Crystal record: InGa5Sb4As2 (P1)

InGa5Sb4As2 was derived from In3N2As (Imm2; itself made from InN by substitution) by replacing 83.3% of the In by Ga in an ordered pattern, then replacing N by Sb.

Method
r2SCAN: meta-GGA DFT (our DFT code), gave the structure
HSE06: hybrid DFT (our DFT code), relaxed for itself
PBEsol: plane-wave DFT (our DFT code), relaxed for itself

Computing times, on virtual CPUs of a shared AMD EPYC server
Method | k-points | One run
r2SCAN (our DFT code) | 4×4×4 | 3.6 min on 1 CPU
PBEsol (our DFT code) | 4×4×4 | 2.9 min on 1 CPU
HLE17 (VASP) | 4×4×4 | not given
r2SCAN+SOC (our DFT code) | 4×4×4 | 2.1 min on 6 CPUs
HSE06 (our DFT code) | 4×4×4 | 1.8 min on 6 CPUs
One run is the wall time to compute the 12-atom cell from scratch, at fixed geometry with those k-points, plus any analysis of its bands, orbitals and charges, which differs between methods.

Spin-orbit coupling is left out of the properties listed below, though the crystal holds Sb.

Structure
The crystal is triclinic (P1). Its primitive cell in fractional coordinates:
a, b, c = 7.402, 7.404, 7.408 Å; α, β, γ = 60.11°, 99.46°, 109.4°
Sb 0.3722 0.7876 0.6863
Sb 0.8733 0.2908 0.6667
Sb 0.3708 0.4438 0.3314
Sb 0.8919 0.9611 0.3325
As 0.8732 0.6237 0.0018
As 0.3698 0.1409 0.9826
Ga 0.4942 0.1654 0.6825
Ga 0.995 0.6596 0.6898
Ga 0.0098 0.9922 0.9945
Ga 0.511 0.4895 0.0009
Ga 0.9944 0.3467 0.3152
In 0.4943 0.8486 0.3158

Properties
Band gap (eV): r2SCAN gives 0.11, HSE06 gives 0.42, PBEsol gives 0.00
Formation energy (eV/atom): r2SCAN gives −0.275, HSE06 gives −0.283, PBEsol gives −0.149
Volume per atom (Å³): r2SCAN gives 27.67, HSE06 gives 27.75, PBEsol gives 27.41
Bulk modulus (GPa): PBEsol gives 54

The r2SCAN gap is so narrow that the bands may be crossed or inverted.

Stability
At 0 K, r2SCAN finds no imaginary vibration at the zone centre.